Relaxed structures: CoPt3

In CoPt3, one Co atom in 8 was replaced by Pd or Sn. All runs used one cell of 32 atoms, in which the atoms and the lattice relaxed.

Pd substituting for Co in CoPt3 (Pm-3m), 1 in 8, spin-polarized, relaxed in r2SCAN:
{"group": "Pm-3m", "cell": {"a": 7.755}, "sites": [["Co", "1b", 0.5, 0.5, 0.5], ["Co", "3c", 0, 0.5, 0.5], ["Co", "3d", 0, 0, 0.5], ["Pd", "1a", 0, 0, 0], ["Pt", "12i", 0, 0.2529, 0.2529], ["Pt", "12j", 0.2507, 0.2507, 0.5]]}

Sn substituting for Co in CoPt3 (Pm-3m), 1 in 8, spin-polarized, relaxed in r2SCAN:
{"group": "Pm-3m", "cell": {"a": 7.782}, "sites": [["Co", "1b", 0.5, 0.5, 0.5], ["Co", "3c", 0, 0.5, 0.5], ["Co", "3d", 0, 0, 0.5], ["Pt", "12i", 0, 0.2545, 0.2545], ["Pt", "12j", 0.2513, 0.2513, 0.5], ["Sn", "1a", 0, 0, 0]]}

Sn substituting for Co in CoPt3 (Pm-3m), 1 in 8, spin-polarized, relaxed in PBEsol:
{"group": "Pm-3m", "cell": {"a": 7.71}, "sites": [["Co", "1b", 0.5, 0.5, 0.5], ["Co", "3c", 0, 0.5, 0.5], ["Co", "3d", 0, 0, 0.5], ["Pt", "12i", 0, 0.2551, 0.2551], ["Pt", "12j", 0.2513, 0.2513, 0.5], ["Sn", "1a", 0, 0, 0]]}

Sn substituting for Co in CoPt3 (Pm-3m), 1 in 8, spin-polarized, relaxed in r2SCAN+rVV10:
{"group": "Pm-3m", "cell": {"a": 7.752}, "sites": [["Co", "1b", 0.5, 0.5, 0.5], ["Co", "3c", 0, 0.5, 0.5], ["Co", "3d", 0, 0, 0.5], ["Pt", "12i", 0, 0.2545, 0.2545], ["Pt", "12j", 0.2513, 0.2513, 0.5], ["Sn", "1a", 0, 0, 0]]}
